Relaxed structures: LiZn2GaO4

One point defect at a time was put into LiZn2GaO4: Li vacancy; Zn vacancy; Li-on-Zn antisite. The perfect cell has 32 atoms. Its lattice was held, and the atoms relaxed.

LiZn2GaO4 (I-42m), relaxed in r2SCAN+D3(BJ):
{"group": "I-42m", "cell": {"a": 4.487, "c": 8.849}, "sites": [["Ga", "2b", 0, 0, 0.5], ["Li", "2a", 0, 0, 0], ["O", "8i", 0.2389, 0.2389, 0.62], ["Zn", "4d", 0, 0.5, 0.25]]}

A neutral Li vacancy in LiZn2GaO4 (I-42m), 32-atom cell, spin-polarized, relaxed in r2SCAN:
{"group": "I-4m2", "cell": {"a": 6.374, "c": 17.745}, "sites": [["Ga", "4e", 0, 0, 0.2491], ["Ga", "4f", 0, 0.5, 0.5019], ["Li", "2b", 0, 0, 0.5], ["Li", "2c", 0, 0.5, 0.25], ["Li", "2d", 0, 0.5, 0.75], ["O", "8i", 0, 0.2366, 0.3094], ["O", "8i", 0, 0.2393, 0.8103], ["O", "8i", 0, 0.2613, 0.5609], ["O", "8i", 0, 0.2786, 0.0648], ["Zn", "16j", 0.2495, 0.2502, 0.1252]]}

A neutral Li vacancy in LiZn2GaO4 (I-42m), 32-atom cell, spin-polarized, relaxed in PBEsol:
{"group": "I-4m2", "cell": {"a": 6.38, "c": 17.713}, "sites": [["Ga", "4e", 0, 0, 0.2491], ["Ga", "4f", 0, 0.5, 0.5017], ["Li", "2b", 0, 0, 0.5], ["Li", "2c", 0, 0.5, 0.25], ["Li", "2d", 0, 0.5, 0.75], ["O", "8i", 0, 0.2374, 0.3095], ["O", "8i", 0, 0.2401, 0.8104], ["O", "8i", 0, 0.2607, 0.5611], ["O", "8i", 0, 0.277, 0.0648], ["Zn", "16j", 0.2493, 0.2501, 0.1251]]}

A neutral Li vacancy in LiZn2GaO4 (I-42m), 32-atom cell, spin-polarized, relaxed in r2SCAN+D3(BJ):
{"group": "I-4m2", "cell": {"a": 6.346, "c": 17.698}, "sites": [["Ga", "4e", 0, 0, 0.2493], ["Ga", "4f", 0, 0.5, 0.5019], ["Li", "2b", 0, 0, 0.5], ["Li", "2c", 0, 0.5, 0.25], ["Li", "2d", 0, 0.5, 0.75], ["O", "8i", 0, 0.2377, 0.3094], ["O", "8i", 0, 0.2401, 0.8101], ["O", "8i", 0, 0.2603, 0.5608], ["O", "8i", 0, 0.2766, 0.0643], ["Zn", "16j", 0.2492, 0.25, 0.1251]]}

A neutral Zn vacancy in LiZn2GaO4 (I-42m), 32-atom cell, spin-polarized, relaxed in r2SCAN:
{"group": "I-4", "cell": {"a": 6.374, "c": 17.745}, "sites": [["Ga", "8g", 0.2416, 0.7501, 0.3739], ["Li", "8g", 0.2451, 0.7512, 0.626], ["O", "8g", 0.0051, 0.2853, 0.0712], ["O", "8g", 0.0091, 0.7555, 0.3115], ["O", "8g", 0.0141, 0.247, 0.5656], ["O", "8g", 0.015, 0.7474, 0.8167], ["Zn", "2b", 0, 0, 0.5], ["Zn", "2c", 0, 0.5, 0.25], ["Zn", "2d", 0, 0.5, 0.75], ["Zn", "4e", 0, 0, 0.2462], ["Zn", "4f", 0, 0.5, 0.5045]]}

A neutral Zn vacancy in LiZn2GaO4 (I-42m), 32-atom cell, spin-polarized, relaxed in PBEsol:
{"group": "I-4", "cell": {"a": 6.38, "c": 17.713}, "sites": [["Ga", "8g", 0.2441, 0.7476, 0.3748], ["Li", "8g", 0.2457, 0.7496, 0.6252], ["O", "8g", 0.0037, 0.2793, 0.0703], ["O", "8g", 0.0095, 0.7542, 0.3121], ["O", "8g", 0.0141, 0.7481, 0.8158], ["O", "8g", 0.0141, 0.2485, 0.5651], ["Zn", "2b", 0, 0, 0.5], ["Zn", "2c", 0, 0.5, 0.25], ["Zn", "2d", 0, 0.5, 0.75], ["Zn", "4e", 0, 0, 0.2474], ["Zn", "4f", 0, 0.5, 0.5024]]}

A neutral Zn vacancy in LiZn2GaO4 (I-42m), 32-atom cell, spin-polarized, relaxed in r2SCAN+D3(BJ):
{"group": "I-4", "cell": {"a": 6.346, "c": 17.698}, "sites": [["Ga", "8g", 0.2426, 0.7492, 0.3742], ["Li", "8g", 0.245, 0.7509, 0.6258], ["O", "8g", 0.0039, 0.2827, 0.0705], ["O", "8g", 0.0086, 0.7549, 0.312], ["O", "8g", 0.0134, 0.2472, 0.5658], ["O", "8g", 0.0138, 0.7478, 0.8167], ["Zn", "2b", 0, 0, 0.5], ["Zn", "2c", 0, 0.5, 0.25], ["Zn", "2d", 0, 0.5, 0.75], ["Zn", "4e", 0, 0, 0.2466], ["Zn", "4f", 0, 0.5, 0.5042]]}

A neutral Li-on-Zn antisite in LiZn2GaO4 (I-42m), 32-atom cell, spin-polarized, relaxed in r2SCAN:
{"group": "I-4", "cell": {"a": 6.374, "c": 17.745}, "sites": [["Ga", "8g", 0.245, 0.2491, 0.1235], ["Li", "2a", 0, 0, 0], ["Li", "8g", 0.2483, 0.7514, 0.1235], ["O", "8g", 0.0094, 0.2519, 0.0648], ["O", "8g", 0.0132, 0.75, 0.8144], ["O", "8g", 0.0134, 0.2503, 0.5646], ["O", "8g", 0.0139, 0.7504, 0.3144], ["Zn", "2b", 0, 0, 0.5], ["Zn", "2c", 0, 0.5, 0.25], ["Zn", "2d", 0, 0.5, 0.75], ["Zn", "4e", 0, 0, 0.2503], ["Zn", "4f", 0, 0.5, 0.0015]]}

A neutral Li-on-Zn antisite in LiZn2GaO4 (I-42m), 32-atom cell, spin-polarized, relaxed in PBEsol:
{"group": "I-4", "cell": {"a": 6.38, "c": 17.713}, "sites": [["Ga", "8g", 0.2449, 0.2493, 0.1234], ["Li", "2a", 0, 0, 0], ["Li", "8g", 0.2481, 0.7514, 0.1235], ["O", "8g", 0.0088, 0.2515, 0.0646], ["O", "8g", 0.0125, 0.2504, 0.5644], ["O", "8g", 0.0126, 0.7499, 0.8143], ["O", "8g", 0.0129, 0.7504, 0.3142], ["Zn", "2b", 0, 0, 0.5], ["Zn", "2c", 0, 0.5, 0.25], ["Zn", "2d", 0, 0.5, 0.75], ["Zn", "4e", 0, 0, 0.2502], ["Zn", "4f", 0, 0.5, 0.0018]]}

A neutral Li-on-Zn antisite in LiZn2GaO4 (I-42m), 32-atom cell, spin-polarized, relaxed in r2SCAN+D3(BJ):
{"group": "I-4", "cell": {"a": 6.346, "c": 17.698}, "sites": [["Ga", "8g", 0.2446, 0.2487, 0.1233], ["Li", "2a", 0, 0, 0], ["Li", "8g", 0.2483, 0.7514, 0.1235], ["O", "8g", 0.0083, 0.2511, 0.0646], ["O", "8g", 0.0122, 0.7502, 0.8145], ["O", "8g", 0.0126, 0.2503, 0.5648], ["O", "8g", 0.0131, 0.7502, 0.3147], ["Zn", "2b", 0, 0, 0.5], ["Zn", "2c", 0, 0.5, 0.25], ["Zn", "2d", 0, 0.5, 0.75], ["Zn", "4e", 0, 0, 0.2505], ["Zn", "4f", 0, 0.5, 0.0015]]}
